Computed properties of RbSbRu2O6 (P4/mmm)

RbSbRu2O6 was derived from KBiRu2O6 (P4/mmm; itself made from SrRuO3 by substitution) by replacing K by Rb, then replacing Bi by Sb.

Method
The geometry is from PBE (Quantum ESPRESSO, 45 Ry cutoff) under symmetry constraints. Values from the machine-learned potential SevenNet-l3i5 follow a separate relaxation.

Computing times, on virtual CPUs of a shared server
Method | k-points | One run
PBE (Quantum ESPRESSO) | 8×8×4 | 84 s on 4 CPUs
r2SCAN (VASP) | 8×8×4 | not given
SevenNet-l3i5 | n/a | under 1 s on 1 CPU
One run is the wall time to compute the 10-atom cell from scratch, at fixed geometry with those k-points, plus any analysis of its bands, orbitals and charges, which differs between methods.

A machine-learned potential finds that this structure, once disturbed, distorts and gains at least 76 meV per atom. The density of states is a broadened average over interpolated bands, and can be 20% or more from the value at the Fermi level itself.

Structure
The crystal is tetragonal (P4/mmm). Its primitive cell in POSCAR format:
RbSbRu2O6
1.0
4.0426 0 0
0 4.0426 0
0 0 7.5828
O Rb Ru Sb
6 1 2 1
Direct
0 0 0
0 0.5 0.7927
0.5 0 0.7927
0 0 0.5
0 0.5 0.2073
0.5 0 0.2073
0.5 0.5 0.5
0 0 0.7491
0 0 0.2509
0.5 0.5 0

Properties
Method | Formation energy (eV/atom) | Volume per atom (Å³) | Density of states at E_F (states/eV per atom)
PBE | −0.959 | 12.39 | 0.45
SevenNet-l3i5 | −0.908 | 12.61 | n/a

It has no band gap in PBE, and the states at the Fermi level are mainly Ru d and O p.

Stability
At 0 K, SevenNet-l3i5 finds it unstable, with imaginary vibration at the zone centre (down to 183i cm⁻¹).